Tetragonal V8SiGe3 from first principles

V8SiGe3 was built from Mo2Si (I4/mcm) by replacing 75% of the Si by Ge in an ordered pattern, then replacing Mo by V.

Method
Our DFT code relaxed the cell in r2SCAN, with our DFT code's soft PAW datasets, plane waves to 500 eV, Gaussian smearing of 0.1 eV. A copy was also relaxed with the hybrid HSE06 (our DFT code), PBEsol (our DFT code) and the machine-learned potential MACE-MPA-0.

Computing times, on virtual CPUs of a shared AMD EPYC server
Method | k-points | One run
r2SCAN (our DFT code) | 6×5×5 | 48 s on 1 CPU
PBEsol (our DFT code) | 6×5×5 | 28 s on 1 CPU
TM (VASP) | 6×5×5 | not given
HSE06 (our DFT code) | 6×5×5 | 76 s on 4 CPUs
MACE-MPA-0 | n/a | under 1 s on 1 CPU
One run is the wall time to compute the 12-atom cell from scratch, at fixed geometry with those k-points, plus any analysis of its bands, orbitals and charges, which differs between methods.

HSE06 tends to make a metal's bands too wide and its moments too large, so a GGA is often nearer to measurement. The density of states is a broadened average over interpolated bands, and can be 20% or more from the value at the Fermi level itself.

Structure
The crystal is tetragonal (P422). Its primitive cell in fractional coordinates:
a, b, c = 5.013, 5.732, 5.732 Å; α, β, γ = 90°, 90°, 90°
Ge 0.75 0 0
Ge 0.25 0.5 0.5
Ge 0.75 0.5 0.5
Si 0.25 0 0
V 0.0033 0.6495 0.1442
V 0.4967 0.1442 0.6495
V 0.4967 0.8558 0.3505
V 0.0033 0.3505 0.8558
V 0.0033 0.1442 0.3505
V 0.4967 0.6495 0.8558
V 0.4967 0.3505 0.1442
V 0.0033 0.8558 0.6495

Properties
Property | r2SCAN | HSE06 | PBEsol | MACE-MPA-0
Formation energy (eV/atom) | −0.280 | −0.330 | −0.293 | −0.228
Volume per atom (Å³) | 13.72 | 13.55 | 13.49 | 13.70
Bulk modulus (GPa) | n/a | 196 | 188 | 145
Density of states within 0.4 eV of E_F (states/eV per atom) | 0.87 | 0.49 | 0.97 | n/a
Shear modulus (GPa) | n/a | 89 | 91 | 58
Debye temperature from elasticity (K) | n/a | 509 | 514 | 412

It has no band gap in r2SCAN, and the states at the Fermi level are mainly V d. It has none in HSE06 either.

Stability
At 0 K, r2SCAN finds no imaginary vibration at the zone centre.